Relaxed structures: YScAg4

Films of YScAg4 with (100) faces were cut to different thicknesses. Each has the bulk's composition, and bare surfaces. Indices refer to the conventional cell of the ordered crystal (Cmmm). On the tetragonal axes of the simpler crystal in which Sc and Y aren't told apart, (100) is of the type {110}. The in-plane lattice was held at the bulk's, and all atoms relaxed.

YScAg4 (Cmmm), relaxed in PBEsol:
{"group": "Cmmm", "cell": {"a": 5.092, "b": 8.947, "c": 5.078}, "sites": [["Ag", "4i", 0, 0.3339, 0], ["Ag", "4j", 0, 0.1729, 0.5], ["Sc", "2c", 0, 0.5, 0.5], ["Y", "2a", 0, 0, 0]]}

YScAg4 (Cmmm), relaxed in r2SCAN+rVV10:
{"group": "Cmmm", "cell": {"a": 5.113, "b": 9.02, "c": 5.097}, "sites": [["Ag", "4i", 0, 0.3337, 0], ["Ag", "4j", 0, 0.1733, 0.5], ["Sc", "2c", 0, 0.5, 0.5], ["Y", "2a", 0, 0, 0]]}

The (100) surface of YScAg4 (Cmmm), 5.1 Å film, relaxed in r2SCAN:
12
Lattice="9.0562 0 0 0 5.1279 0 0 0 15.5446" pbc="T T F"
Y 4.528 0 6.293
Ag 1.428 0 6.627
Ag 7.629 0 6.627
Sc 0 2.564 6.636
Ag 2.974 2.564 6.552
Ag 6.082 2.564 6.552
Ag 3.1 0 8.918
Ag 5.956 0 8.918
Sc 4.528 2.564 8.909
Ag 1.554 2.564 8.993
Ag 7.502 2.564 8.993
Y 0 0 9.251

The (100) surface of YScAg4 (Cmmm), 5.1 Å film, relaxed in PBEsol:
12
Lattice="8.9472 0 0 0 5.0779 0 0 0 15.5446" pbc="T T F"
Y 4.474 0 6.299
Ag 1.411 0 6.643
Ag 7.537 0 6.643
Sc 0 2.539 6.63
Ag 2.95 2.539 6.572
Ag 5.997 2.539 6.572
Ag 3.063 0 8.902
Ag 5.884 0 8.902
Sc 4.474 2.539 8.915
Ag 1.523 2.539 8.972
Ag 7.424 2.539 8.972
Y 0 0 9.245

The (100) surface of YScAg4 (Cmmm), 5.1 Å film, relaxed in r2SCAN+rVV10:
12
Lattice="9.0199 0 0 0 5.0969 0 0 0 15.5446" pbc="T T F"
Y 4.51 0 6.268
Ag 1.42 0 6.642
Ag 7.599 0 6.642
Sc 0 2.548 6.606
Ag 2.971 2.548 6.572
Ag 6.049 2.548 6.572
Ag 3.089 0 8.902
Ag 5.93 0 8.902
Sc 4.51 2.548 8.939
Ag 1.539 2.548 8.972
Ag 7.481 2.548 8.972
Y 0 0 9.277

The (100) surface of YScAg4 (Cmmm), 7.6 Å film, relaxed in r2SCAN:
18
Lattice="9.0562 0 0 0 5.1279 0 0 0 18.0892" pbc="T T F"
Y 4.528 0 6.353
Ag 1.476 0 6.513
Ag 7.58 0 6.513
Sc 0 2.564 6.509
Ag 2.961 2.564 6.638
Ag 6.095 2.564 6.638
Y 0 0 9.045
Ag 3.079 0 9.045
Ag 5.977 0 9.045
Ag 1.506 2.564 9.045
Sc 4.528 2.564 9.045
Ag 7.55 2.564 9.045
Ag 2.961 2.564 11.451
Ag 6.095 2.564 11.451
Ag 1.476 0 11.577
Ag 7.58 0 11.577
Sc 0 2.564 11.58
Y 4.528 0 11.736

The (100) surface of YScAg4 (Cmmm), 7.6 Å film, relaxed in PBEsol:
18
Lattice="8.9472 0 0 0 5.0779 0 0 0 18.0892" pbc="T T F"
Y 4.474 0 6.373
Ag 1.463 0 6.548
Ag 7.484 0 6.548
Sc 0 2.539 6.53
Ag 2.931 2.539 6.663
Ag 6.016 2.539 6.663
Y 0 0 9.045
Ag 3.042 0 9.045
Ag 5.905 0 9.045
Ag 1.484 2.539 9.045
Sc 4.474 2.539 9.045
Ag 7.463 2.539 9.045
Ag 2.931 2.539 11.426
Ag 6.016 2.539 11.426
Ag 1.463 0 11.541
Ag 7.484 0 11.541
Sc 0 2.539 11.56
Y 4.474 0 11.716

The (100) surface of YScAg4 (Cmmm), 7.6 Å film, relaxed in r2SCAN+rVV10:
18
Lattice="9.0199 0 0 0 5.0969 0 0 0 18.0892" pbc="T T F"
Y 4.51 0 6.345
Ag 1.474 0 6.532
Ag 7.546 0 6.532
Sc 0 2.548 6.5
Ag 2.948 2.548 6.655
Ag 6.072 2.548 6.655
Y 0 0 9.045
Ag 3.068 0 9.045
Ag 5.952 0 9.045
Ag 1.497 2.548 9.045
Sc 4.51 2.548 9.045
Ag 7.523 2.548 9.045
Ag 2.948 2.548 11.434
Ag 6.072 2.548 11.434
Ag 1.474 0 11.557
Ag 7.546 0 11.557
Sc 0 2.548 11.589
Y 4.51 0 11.744

The (100) surface of YScAg4 (Cmmm), 10.2 Å film, relaxed in r2SCAN:
24
Lattice="9.0562 0 0 0 5.1279 0 0 0 20.6337" pbc="T T F"
Y 4.528 0 6.279
Ag 1.459 0 6.484
Ag 7.598 0 6.484
Sc 0 2.564 6.528
Ag 2.949 2.564 6.629
Ag 6.107 2.564 6.629
Ag 3.055 0 8.94
Ag 6.002 0 8.94
Sc 4.528 2.564 9.003
Y 0 0 9.063
Ag 1.533 2.564 9.092
Ag 7.523 2.564 9.092
Ag 2.995 2.564 11.542
Ag 6.061 2.564 11.542
Y 4.528 0 11.571
Sc 0 2.564 11.631
Ag 1.474 0 11.694
Ag 7.583 0 11.694
Ag 1.579 2.564 14.004
Ag 7.477 2.564 14.004
Sc 4.528 2.564 14.106
Ag 3.069 0 14.15
Ag 5.987 0 14.15
Y 0 0 14.354

The (100) surface of YScAg4 (Cmmm), 10.2 Å film, relaxed in PBEsol:
24
Lattice="8.9472 0 0 0 5.0779 0 0 0 20.6337" pbc="T T F"
Y 4.474 0 6.318
Ag 1.444 0 6.528
Ag 7.503 0 6.528
Sc 0 2.539 6.562
Ag 2.924 2.539 6.669
Ag 6.023 2.539 6.669
Ag 3.017 0 8.956
Ag 5.93 0 8.956
Sc 4.474 2.539 9.025
Y 0 0 9.074
Ag 1.512 2.539 9.101
Ag 7.435 2.539 9.101
Ag 2.962 2.539 11.533
Ag 5.985 2.539 11.533
Y 4.474 0 11.56
Sc 0 2.539 11.609
Ag 1.457 0 11.677
Ag 7.491 0 11.677
Ag 1.55 2.539 13.965
Ag 7.397 2.539 13.965
Ag 3.029 0 14.105
Ag 5.918 0 14.105
Sc 4.474 2.539 14.072
Y 0 0 14.316

The (100) surface of YScAg4 (Cmmm), 10.2 Å film, relaxed in r2SCAN+rVV10:
24
Lattice="9.0199 0 0 0 5.0969 0 0 0 20.6337" pbc="T T F"
Y 4.51 0 6.286
Ag 1.455 0 6.508
Ag 7.565 0 6.508
Sc 0 2.548 6.532
Ag 2.937 2.548 6.653
Ag 6.083 2.548 6.653
Ag 3.041 0 8.948
Ag 5.979 0 8.948
Sc 4.51 2.548 9.013
Y 0 0 9.07
Ag 1.527 2.548 9.099
Ag 7.493 2.548 9.099
Ag 2.983 2.548 11.535
Ag 6.037 2.548 11.535
Y 4.51 0 11.564
Sc 0 2.548 11.621
Ag 1.469 0 11.685
Ag 7.551 0 11.685
Ag 1.573 2.548 13.98
Ag 7.447 2.548 13.98
Ag 3.055 0 14.126
Ag 5.965 0 14.126
Sc 4.51 2.548 14.102
Y 0 0 14.348
